Relaxed structures: La3Ir8In

In La3Ir8In, one Ir atom in 24 (site 2 of 4) was replaced by Ru, Ag or Au. All runs used one cell of 36 atoms, in which the atoms and the lattice relaxed.

La3Ir8In (Cm), relaxed in r2SCAN:
{"group": "Cm", "cell": {"a": 9.377, "b": 5.414, "c": 9.42, "beta": 110.37}, "sites": [["In", "2a", 0.3811, 0, 0.1107], ["Ir", "2a", 0.1834, 0, 0.5568], ["Ir", "2a", 0.1911, 0.5, 0.0579], ["Ir", "2a", 0.4287, 0.5, 0.297], ["Ir", "2a", 0.4386, 0, 0.7984], ["Ir", "4b", 0.1731, 0.2559, 0.3054], ["Ir", "4b", 0.1933, 0.2434, 0.8174], ["La", "2a", 0.0077, 0, 0.0003], ["La", "2a", 0.3719, 0.5, 0.6199], ["La", "2a", 0.4881, 0, 0.4835]]}

La3Ir8In (Cm), relaxed in PBEsol:
{"group": "Cm", "cell": {"a": 9.312, "b": 5.361, "c": 9.334, "beta": 110.03}, "sites": [["In", "2a", 0.1245, 0.5, 0.8852], ["Ir", "2a", 0.0625, 0.5, 0.1974], ["Ir", "2a", 0.0682, 0, 0.7008], ["Ir", "2a", 0.31, 0, 0.9429], ["Ir", "2a", 0.3148, 0.5, 0.4434], ["Ir", "4b", 0.3097, 0.2548, 0.1863], ["Ir", "4b", 0.3224, 0.2459, 0.6957], ["La", "2a", 0.0081, 0.5, 0.5139], ["La", "2a", 0.1273, 0, 0.3809], ["La", "2a", 0.4969, 0.5, 0.0012]]}

Ru substituting for Ir (site 2 of 4) in La3Ir8In (Cm), 1 in 24, relaxed in r2SCAN:
36
Lattice="0 9.3901 -0.1064 -8.1432 -4.6951 0.0532 0 -3.2297 8.8358" pbc="T T T"
La -2.714 4.789 -0.03
Ir -5.472 -3.098 0.546
Ir -8.1 1.597 0.493
Ir -2.714 1.615 0.488
In -5.422 3.237 0.924
In -0.007 3.237 0.924
In -2.714 -1.426 0.951
Ir -0.024 7.748 2.526
Ir -5.405 -1.642 2.632
Ir -2.714 3.063 2.584
Ir -6.748 -4.088 2.719
Ir -6.824 0.607 2.666
Ir -4.042 0.637 2.673
Ir -1.386 0.637 2.673
Ir -4.108 5.326 2.677
Ir -1.321 5.326 2.677
La -5.437 3.005 4.223
La -8.135 -1.69 4.276
La -2.714 -1.655 4.264
Ru -2.714 4.655 4.849
Ir -5.434 -0.082 4.898
Ir -8.138 -4.777 4.952
La -8.13 1.495 5.439
La -2.714 1.492 5.436
La -5.442 -3.2 5.492
Ir -2.714 -3.158 7.034
Ir -5.409 1.532 7.025
Ir -0.02 1.532 7.025
Ir -4.039 3.863 7.138
Ir -1.39 3.863 7.138
Ir -6.754 -0.813 7.211
Ir -4.103 -0.823 7.201
Ir -1.326 -0.823 7.201
Ir -6.818 -5.508 7.264
La -5.428 -3.154 8.83
La -0.001 -3.154 8.83

Ru substituting for Ir (site 2 of 4) in La3Ir8In (Cm), 1 in 24, relaxed in PBEsol:
36
Lattice="0 9.3212 -0.0564 -8.0523 -4.6606 0.0282 0 -3.1598 8.7627" pbc="T T T"
La -2.684 4.701 -0.024
Ir -5.404 -3.087 0.519
Ir -8.017 1.574 0.49
Ir -2.684 1.59 0.487
In -2.684 -1.512 0.998
In -5.366 3.137 0.983
In -0.002 3.137 0.983
Ir -5.339 -1.586 2.622
Ir -6.736 0.675 2.636
Ir -2.684 3.085 2.602
Ir -0.029 7.735 2.566
Ir -6.685 -3.985 2.664
Ir -4.012 0.709 2.651
Ir -1.356 0.709 2.651
Ir -4.046 5.364 2.674
Ir -1.322 5.364 2.674
La -5.379 3.042 4.236
La -8.042 -1.619 4.265
La -2.684 -1.588 4.261
Ru -2.684 4.645 4.843
Ir -8.046 -4.699 4.893
Ir -5.374 -0.039 4.865
La -5.38 -3.137 5.431
La -8.041 1.523 5.403
La -2.684 1.514 5.399
Ir -2.684 -3.119 7.007
Ir -5.352 1.537 7.018
Ir -0.016 1.537 7.018
Ir -6.687 -0.786 7.136
Ir -4.051 -0.797 7.119
Ir -1.318 -0.797 7.119
Ir -4.001 3.855 7.07
Ir -1.367 3.855 7.07
Ir -6.733 -5.446 7.165
La -5.361 -3.132 8.743
La -0.007 -3.132 8.743

Ag substituting for Ir (site 2 of 4) in La3Ir8In (Cm), 1 in 24, relaxed in r2SCAN:
36
Lattice="0 9.3919 -0.0224 -8.1198 -4.6959 0.0112 0 -3.1517 8.8649" pbc="T T T"
La -8.095 -4.665 0.048
La -5.438 0.031 0.037
Ir -5.345 -3.12 0.514
Ir -2.707 1.557 0.51
Ir -0.068 6.272 0.492
In -5.403 3.155 0.979
In -0.01 3.155 0.979
In -2.707 -1.559 1.058
Ir -2.707 3.132 2.579
Ir -4.043 5.455 2.583
Ir -1.37 5.455 2.583
Ir -6.771 -3.912 2.726
Ir -5.455 -1.568 2.664
Ir -4.037 0.708 2.704
Ir -1.376 0.708 2.704
Ir -6.762 0.784 2.715
Ir -8.078 3.128 2.653
La -5.431 3.104 4.243
La -8.102 -1.592 4.254
La -2.707 -1.58 4.296
Ir -5.405 -0.018 4.933
Ir -0.008 -0.018 4.933
Ag -2.707 4.671 4.919
La -5.447 -3.13 5.526
La -2.707 1.514 5.481
La -8.086 1.566 5.515
Ir -8.087 -3.134 7.12
Ir -5.446 1.561 7.109
Ir -6.797 -5.491 7.208
Ir -6.736 -0.795 7.196
Ir -4.071 -0.783 7.165
Ir -1.342 -0.783 7.165
Ir -2.707 -3.176 7.279
Ir -4.03 3.924 7.266
Ir -1.383 3.924 7.266
La -2.707 1.523 8.79

Ag substituting for Ir (site 2 of 4) in La3Ir8In (Cm), 1 in 24, relaxed in PBEsol:
36
Lattice="0 9.3137 -0.0046 -8.0581 -4.6569 0.0023 0 -3.1088 8.7917" pbc="T T T"
La -8.035 -4.643 0.023
La -5.395 0.014 0.021
Ir -5.314 -3.101 0.5
Ir -2.686 1.55 0.502
Ir -0.058 6.213 0.496
In -5.365 3.108 1.001
In -0.007 3.108 1.001
In -2.686 -1.552 1.051
Ir -2.686 3.119 2.577
Ir -4.014 5.424 2.578
Ir -1.358 5.424 2.578
Ir -6.729 -3.857 2.689
Ir -5.411 -1.545 2.66
Ir -4.018 0.74 2.676
Ir -1.355 0.74 2.676
Ir -6.702 0.8 2.686
Ir -8.019 3.111 2.658
La -8.041 -1.559 4.247
La -5.389 3.097 4.245
La -2.686 -1.544 4.267
Ir -5.364 -0.002 4.892
Ir -0.008 -0.002 4.892
Ag -2.686 4.654 4.887
La -2.686 1.521 5.443
La -5.402 -3.095 5.471
La -8.028 1.562 5.469
Ir -6.737 -5.441 7.12
Ir -8.032 -3.115 7.09
Ir -6.693 -0.784 7.117
Ir -4.035 -0.775 7.093
Ir -1.337 -0.775 7.093
Ir -5.398 1.542 7.088
Ir -2.686 -3.142 7.218
Ir -4.007 3.896 7.195
Ir -1.365 3.896 7.195
La -2.686 1.521 8.725

Au substituting for Ir (site 2 of 4) in La3Ir8In (Cm), 1 in 24, relaxed in r2SCAN:
36
Lattice="0 9.3884 -0.0027 -8.1227 -4.6942 0.0014 0 -3.132 8.8612" pbc="T T T"
La -8.095 -4.681 0.036
La -5.443 0.013 0.034
Ir -5.348 -3.122 0.509
Ir -2.708 1.549 0.515
Ir -0.068 6.267 0.507
In -2.708 -1.568 1.044
In -5.401 3.133 0.989
In -0.014 3.133 0.989
Ir -2.708 3.143 2.593
Ir -4.05 5.475 2.593
Ir -1.365 5.475 2.593
Ir -6.793 -3.872 2.714
Ir -5.46 -1.553 2.682
Ir -4.047 0.738 2.696
Ir -1.368 0.738 2.696
Ir -6.744 0.822 2.712
Ir -8.078 3.141 2.681
La -8.11 -1.564 4.257
La -2.708 -1.561 4.284
La -5.428 3.13 4.256
Ir -5.404 0.004 4.937
Ir -0.011 0.004 4.937
Au -2.708 4.692 4.932
La -5.449 -3.117 5.518
La -2.708 1.534 5.487
La -8.089 1.577 5.516
Ir -6.791 -5.492 7.163
Ir -8.09 -3.146 7.16
Ir -6.747 -0.798 7.162
Ir -4.065 -0.78 7.151
Ir -1.35 -0.78 7.151
Ir -5.447 1.548 7.159
Ir -2.708 -3.171 7.292
Ir -4.042 3.93 7.267
Ir -1.373 3.93 7.267
La -2.708 1.531 8.805

Au substituting for Ir (site 2 of 4) in La3Ir8In (Cm), 1 in 24, relaxed in PBEsol:
36
Lattice="0 9.3133 -0.001 -8.0593 -4.6567 0.0005 0 -3.1054 8.7927" pbc="T T T"
La -8.037 -4.647 0.02
La -5.395 0.01 0.019
Ir -5.316 -3.102 0.499
Ir -2.686 1.549 0.504
Ir -0.057 6.211 0.498
In -2.686 -1.554 1.044
In -5.364 3.105 1.002
In -0.009 3.106 1.002
Ir -2.686 3.118 2.583
Ir -4.02 5.43 2.583
Ir -1.353 5.43 2.583
Ir -6.735 -3.847 2.689
Ir -5.414 -1.542 2.662
Ir -4.019 0.744 2.675
Ir -1.354 0.744 2.675
Ir -6.697 0.809 2.689
Ir -8.018 3.115 2.662
La -8.046 -1.553 4.249
La -5.386 3.104 4.249
La -2.686 -1.545 4.265
Ir -5.363 0.003 4.894
Ir -0.01 0.003 4.894
Au -2.686 4.657 4.892
La -2.686 1.526 5.446
La -5.401 -3.093 5.469
La -8.031 1.564 5.468
Ir -6.736 -5.443 7.108
Ir -8.032 -3.119 7.101
Ir -6.696 -0.787 7.107
Ir -4.034 -0.774 7.093
Ir -1.339 -0.774 7.093
Ir -5.4 1.538 7.101
Ir -2.686 -3.139 7.22
Ir -4.014 3.896 7.195
Ir -1.359 3.896 7.195
La -2.686 1.525 8.735
